Relaxed structures: HfSnSSe3

In HfSnSSe3, every Hf atom was replaced by Ti, Zr, Nb or Mo. Each began in the structure of HfSnSSe3, and the atoms and the lattice relaxed within its symmetry.

HfSnSSe3 (Cm), relaxed in r2SCAN+rVV10 (VASP):
{"group": "Cm", "cell": {"a": 13.964, "b": 3.745, "c": 6.555, "beta": 117.44}, "sites": [["Hf", "2a", 0.0098, 0, 0.0169], ["S", "2a", 0.1153, 0, 0.4498], ["Se", "2a", 0.1305, 0.5, 0.96], ["Se", "2a", 0.3735, 0.5, 0.5513], ["Se", "2a", 0.3756, 0, 0.0296], ["Sn", "2a", 0.4952, 0, 0.4924]]}

HfSnSSe3 (Cm), relaxed in rev-vdW-DF2 (VASP):
{"group": "Cm", "cell": {"a": 13.862, "b": 3.737, "c": 6.612, "beta": 118.13}, "sites": [["Hf", "2a", 0.0127, 0, 0.0199], ["S", "2a", 0.1178, 0, 0.4503], ["Se", "2a", 0.1347, 0.5, 0.964], ["Se", "2a", 0.3695, 0.5, 0.5556], ["Se", "2a", 0.3726, 0, 0.0217], ["Sn", "2a", 0.4926, 0, 0.4885]]}

TiSnSSe3 (Cm), relaxed in r2SCAN+rVV10 (VASP):
{"group": "Cm", "cell": {"a": 13.715, "b": 3.634, "c": 6.465, "beta": 117.71}, "sites": [["S", "2a", 0.1162, 0, 0.4382], ["Se", "2a", 0.1291, 0.5, 0.9659], ["Se", "2a", 0.3731, 0.5, 0.5644], ["Se", "2a", 0.376, 0, 0.0232], ["Sn", "2a", 0.4949, 0, 0.49], ["Ti", "2a", 0.0107, 0, 0.0184]]}

TiSnSSe3 (Cm), relaxed in rev-vdW-DF2 (VASP):
{"group": "Cm", "cell": {"a": 13.593, "b": 3.603, "c": 6.562, "beta": 118.68}, "sites": [["S", "2a", 0.1185, 0, 0.8002], ["Se", "2a", 0.1335, 0.5, 0.2962], ["Se", "2a", 0.3688, 0.5, 0.1658], ["Se", "2a", 0.3729, 0, 0.7314], ["Sn", "2a", 0.4921, 0, 0.4991], ["Ti", "2a", 0.0142, 0, 0.0072]]}

ZrSnSSe3 (Cm), relaxed in r2SCAN+rVV10 (VASP):
{"group": "Cm", "cell": {"a": 13.958, "b": 3.765, "c": 6.603, "beta": 117.61}, "sites": [["S", "2a", 0.115, 0, 0.4556], ["Se", "2a", 0.1317, 0.5, 0.955], ["Se", "2a", 0.3724, 0.5, 0.5503], ["Se", "2a", 0.3752, 0, 0.0287], ["Sn", "2a", 0.4922, 0, 0.4884], ["Zr", "2a", 0.0135, 0, 0.022]]}

ZrSnSSe3 (Cm), relaxed in rev-vdW-DF2 (VASP):
{"group": "Cm", "cell": {"a": 13.836, "b": 3.751, "c": 6.656, "beta": 118.29}, "sites": [["S", "2a", 0.1172, 0, 0.4553], ["Se", "2a", 0.1365, 0.5, 0.96], ["Se", "2a", 0.3683, 0.5, 0.5563], ["Se", "2a", 0.3723, 0, 0.0202], ["Sn", "2a", 0.4891, 0, 0.4836], ["Zr", "2a", 0.0167, 0, 0.0245]]}

NbSnSSe3 (Cm), relaxed in rev-vdW-DF2 (VASP):
{"group": "Cm", "cell": {"a": 13.476, "b": 3.671, "c": 6.717, "beta": 119.23}, "sites": [["Nb", "2a", 0.0218, 0, 0.0123], ["S", "2a", 0.1173, 0, 0.801], ["Se", "2a", 0.1384, 0.5, 0.3082], ["Se", "2a", 0.3659, 0.5, 0.1574], ["Se", "2a", 0.3742, 0, 0.7366], ["Sn", "2a", 0.4824, 0, 0.4845]]}

MoSnSSe3 (Cm), unstable to distortion according to a learned potential, relaxed in r2SCAN+rVV10 (VASP):
{"group": "Cm", "cell": {"a": 13.333, "b": 3.585, "c": 6.726, "beta": 118.82}, "sites": [["Mo", "2a", 0.0218, 0, 0.0082], ["S", "2a", 0.1148, 0, 0.8049], ["Se", "2a", 0.1338, 0.5, 0.2988], ["Se", "2a", 0.3693, 0.5, 0.1652], ["Se", "2a", 0.3772, 0, 0.7394], ["Sn", "2a", 0.4831, 0, 0.4835]]}

MoSnSSe3 (Cm), unstable to distortion according to a learned potential, relaxed in rev-vdW-DF2 (VASP):
{"group": "Cm", "cell": {"a": 13.13, "b": 3.581, "c": 6.802, "beta": 119.42}, "sites": [["Mo", "2a", 0.0195, 0, 0.0072], ["S", "2a", 0.12, 0, 0.8181], ["Se", "2a", 0.1381, 0.5, 0.2983], ["Se", "2a", 0.3655, 0.5, 0.1575], ["Se", "2a", 0.3724, 0, 0.7344], ["Sn", "2a", 0.4845, 0, 0.4845]]}

MoSnSSe3 (Cm), held on the lattice of HfSnSSe3, relaxed in r2SCAN+rVV10 (VASP):
{"group": "Cm", "cell": {"a": 13.964, "b": 3.744, "c": 6.555, "beta": 117.43}, "sites": [["Mo", "2a", 0.0219, 0, 0.0328], ["S", "2a", 0.1075, 0, 0.4171], ["Se", "2a", 0.1261, 0.5, 0.9533], ["Se", "2a", 0.3749, 0.5, 0.5828], ["Se", "2a", 0.3869, 0, 0.0269], ["Sn", "2a", 0.4828, 0, 0.487]]}

MoSnSSe3 (Cm), held on the lattice of HfSnSSe3, relaxed in rev-vdW-DF2 (VASP):
{"group": "Cm", "cell": {"a": 13.862, "b": 3.737, "c": 6.612, "beta": 118.12}, "sites": [["Mo", "2a", 0.0219, 0, 0.0325], ["S", "2a", 0.1113, 0, 0.4164], ["Se", "2a", 0.1294, 0.5, 0.9591], ["Se", "2a", 0.3714, 0.5, 0.5842], ["Se", "2a", 0.3841, 0, 0.0216], ["Sn", "2a", 0.4819, 0, 0.4863]]}
